Crystal record: Ta2MoLi (P4/mmm)

This crystal was built from Ta2MoZn (P4/mmm) by replacing Zn by Li.

r2SCAN: meta-GGA DFT, gave the structure
HSE06: hybrid DFT, relaxed for itself

Computing times, on virtual CPUs of a shared Intel Xeon server
Method | k-points | One run
r2SCAN | 12×12×7 | 63 s on 1 CPU
r2SCAN+SOC | 12×12×7 | 98 s on 1 CPU
HSEsol | 10×10×6 | 58 s on 4 CPUs
HSE06 | 10×10×6 | 54 s on 4 CPUs
PBEsol+DMFT (w2dynamics) | 16×16×10 | not given
One run is the wall time to compute the 4-atom cell from scratch, at fixed geometry with those k-points, plus any analysis of its bands, orbitals and charges, which differs between methods. DMFT's k-points and times are for primitive cells, which can have fewer atoms, and one run covers its bands and all the iterations of its loop.

The plasma energy is the unscreened one, from the bands' slopes on the Fermi surface, which was sampled on a fine grid of its own, and not on the k-mesh. It is not the plasmon's energy, which is shifted by transitions between bands. Among metals that have been measured, Drude fits to optical data mostly come within 10% of such values for simple and noble metals. They are up to about 40% lower for transition metals and their compounds, and lower still for strongly correlated ones. The mean over directions is a root mean square. Spin-orbit coupling can matter with Ta: in tests on metals with 5d elements, it lowered the plasma energy by 5% typically and 17% at most. The resistivity is only the part that phonons cause in a perfect, ordered crystal, by the Boltzmann equation with harmonic phonons and no thermal expansion. In tests, half of 74 compounds measured 1.1 to 2 times r2SCAN's value, or 1.2 to 2.1 times PBEsol's, in part from their defects. A quarter measured more, carbides often several times as much, and a few about a third less than was computed. Spin-orbit coupling is left out, and can matter with Ta: in tests with Ta, W, Re, Ir and Pt, leaving it out put the resistivity 4 to 36% low. The mean over directions is the inverse of the mean conductivity, and is near a polycrystal's value. HSE06 tends to make a metal's bands too wide and its moments too large, so a GGA is often nearer to measurement.

The crystal is tetragonal (P4/mmm). Its primitive cell in POSCAR format:
Ta2MoLi
1.0
3.2499 0 0
0 3.2499 0
0 0 6.089
Li Mo Ta
1 1 2
Direct
0.5 0.5 0.5
0.5 0.5 0
0 0 0.2477
0 0 0.7523

Method | Formation energy (eV/atom) | Volume per atom (Å³) | Resistivity from phonons at 300 K (mean over directions), in μΩ cm | Drude plasma energy (mean over directions), in eV
r2SCAN | 0.249 | 16.08 | 25.3 | 5.47
HSE06 | 0.232 | 16.02 | n/a | n/a

It has no band gap in r2SCAN, and the states at the Fermi level are mainly Ta d and Mo d. It has none in HSEsol or HSE06 either. Dynamical mean-field theory (PBEsol+DMFT in w2dynamics; U = 3.2 eV and J = 0.53 eV on Mo d) describes the paramagnet at 600 K. Such results depend on U and J. The paramagnet is a Fermi liquid. It has a mass enhancement of 1.0 and no large unscreened d moment.

At 0 K, r2SCAN finds no imaginary vibration in a supercell of 128 atoms. In r2SCAN it is unstable against its elements.